Relaxed structures: Ru2BiO6

Films of Ru2BiO6 with (11-20) faces were cut to different thicknesses. Each has the bulk's composition, and bare surfaces. Indices refer to the conventional cell of the ordered crystal (P-31m). The in-plane lattice was held at the bulk's, and all atoms relaxed.

The (11-20) surface of Ru2BiO6 (P-31m), 5.2 Å film, relaxed in r2SCAN:
18
Lattice="4.7526 0 0 0 9.0684 0 0 0 17.5511" pbc="T T F"
O 1.413 2.897 6.528
O 1.413 6.171 6.528
O 1.717 0 6.667
Ru 2.253 1.597 7.466
Bi 0.215 4.534 7.484
Ru 2.253 7.471 7.466
O 3.32 0 8.376
O 3.466 2.737 8.437
O 3.466 6.331 8.437
O 1.286 1.797 9.114
O 1.286 7.271 9.114
O 1.433 4.534 9.175
Bi 4.537 0 10.067
Ru 2.5 2.937 10.085
Ru 2.5 6.131 10.085
O 3.035 4.534 10.885
O 3.34 1.637 11.023
O 3.34 7.432 11.023

The (11-20) surface of Ru2BiO6 (P-31m), 5.2 Å film, relaxed in PBEsol:
18
Lattice="4.7544 0 0 0 9.0392 0 0 0 17.5511" pbc="T T F"
O 1.393 2.868 6.534
O 1.393 6.171 6.534
O 1.671 0 6.691
Ru 2.248 1.58 7.477
Bi 0.222 4.52 7.5
Ru 2.248 7.459 7.477
O 3.317 0 8.324
O 3.46 2.756 8.421
O 3.46 6.283 8.421
O 1.294 1.763 9.13
O 1.294 7.276 9.13
O 1.438 4.52 9.227
Bi 4.533 0 10.051
Ru 2.506 2.939 10.074
Ru 2.506 6.1 10.074
O 3.083 4.52 10.86
O 3.362 1.652 11.017
O 3.362 7.388 11.017

The (11-20) surface of Ru2BiO6 (P-31m), 7.8 Å film, relaxed in r2SCAN:
27
Lattice="4.7526 0 0 0 9.0684 0 0 0 20.1605" pbc="T T F"
O 1.51 2.838 6.594
O 1.51 6.23 6.594
O 1.602 0 6.726
Ru 2.294 1.551 7.519
Bi 4.701 4.534 7.459
Ru 2.294 7.518 7.519
O 3.48 0 8.13
O 3.531 2.913 8.446
O 3.531 6.155 8.446
O 1.414 1.713 9.182
O 1.193 4.534 9.202
O 1.414 7.355 9.182
Bi 0 0 10.08
Ru 2.376 3.189 10.08
Ru 2.376 5.88 10.08
O 3.338 1.713 10.978
O 3.559 4.534 10.959
O 3.338 7.355 10.978
O 1.222 2.913 11.715
O 1.222 6.155 11.715
O 1.272 0 12.03
Ru 2.459 1.551 12.642
Ru 2.459 7.518 12.642
Bi 0.052 4.534 12.701
O 3.15 0 13.435
O 3.242 2.838 13.567
O 3.242 6.23 13.567

The (11-20) surface of Ru2BiO6 (P-31m), 7.8 Å film, relaxed in PBEsol:
27
Lattice="4.7544 0 0 0 9.0392 0 0 0 20.1605" pbc="T T F"
O 1.372 2.79 6.587
O 1.372 6.249 6.587
O 1.525 0 6.822
Bi 0.047 4.52 7.408
Ru 2.274 1.561 7.552
Ru 2.274 7.478 7.552
O 3.385 0 8.192
O 3.454 2.902 8.421
O 3.454 6.137 8.421
O 1.386 1.732 9.209
O 1.386 7.308 9.209
O 1.152 4.52 9.261
Bi 0 0 10.08
Ru 2.377 3.197 10.08
Ru 2.377 5.842 10.08
O 3.603 4.52 10.9
O 3.368 1.732 10.951
O 3.368 7.308 10.951
O 1.3 2.902 11.74
O 1.3 6.137 11.74
O 1.369 0 11.969
Ru 2.48 1.561 12.609
Ru 2.48 7.478 12.609
Bi 4.708 4.52 12.753
O 3.23 0 13.339
O 3.383 2.79 13.574
O 3.383 6.249 13.574

The (11-20) surface of Ru2BiO6 (P-31m), 10.4 Å film, relaxed in r2SCAN:
36
Lattice="4.7526 0 0 0 9.0684 0 0 0 22.77" pbc="T T F"
O 1.64 0 6.635
O 1.489 2.9 6.627
O 1.489 6.169 6.627
Ru 2.276 1.544 7.47
Ru 2.276 7.524 7.47
Bi 0.032 4.534 7.583
O 3.511 0 8.084
O 3.563 2.765 8.468
O 3.563 6.303 8.468
O 1.41 1.585 9.142
O 1.41 7.484 9.142
O 1.34 4.534 9.262
Bi 4.595 0 10.022
Ru 2.406 3.012 10.061
Ru 2.406 6.056 10.061
O 3.371 4.534 10.722
O 3.435 1.723 11.098
O 3.435 7.345 11.098
O 1.317 2.811 11.671
O 1.317 6.257 11.671
O 1.381 0 12.048
Ru 2.347 1.522 12.709
Bi 0.157 4.534 12.748
Ru 2.347 7.546 12.709
O 3.413 0 13.508
O 3.343 2.949 13.628
O 3.343 6.119 13.628
O 1.189 1.769 14.302
O 1.189 7.3 14.302
O 1.242 4.534 14.686
Bi 4.721 0 15.187
Ru 2.477 2.99 15.3
Ru 2.477 6.078 15.3
O 3.263 1.634 16.142
O 3.113 4.534 16.135
O 3.263 7.434 16.142

The (11-20) surface of Ru2BiO6 (P-31m), 10.4 Å film, relaxed in PBEsol:
36
Lattice="4.7544 0 0 0 9.0392 0 0 0 22.77" pbc="T T F"
O 1.614 0 6.716
O 1.483 2.884 6.656
O 1.483 6.156 6.656
Ru 2.3 1.535 7.531
Ru 2.3 7.505 7.531
Bi 0.102 4.52 7.555
O 3.498 0 8.102
O 3.595 2.745 8.489
O 3.595 6.294 8.489
O 1.411 1.586 9.178
O 1.411 7.453 9.178
O 1.395 4.52 9.276
Bi 4.605 0 10.09
Ru 2.422 3.004 10.055
Ru 2.422 6.036 10.055
O 3.415 4.52 10.734
O 3.428 1.703 11.107
O 3.428 7.336 11.107
O 1.327 2.817 11.663
O 1.327 6.223 11.663
O 1.339 0 12.036
Ru 2.332 1.516 12.715
Bi 0.15 4.52 12.68
Ru 2.332 7.523 12.715
O 3.359 0 13.494
O 3.343 2.934 13.592
O 3.343 6.106 13.592
O 1.16 1.774 14.281
O 1.16 7.265 14.281
O 1.256 4.52 14.668
Bi 4.653 0 15.215
Ru 2.455 2.985 15.239
Ru 2.455 6.054 15.239
O 3.271 1.636 16.114
O 3.141 4.52 16.054
O 3.271 7.403 16.114
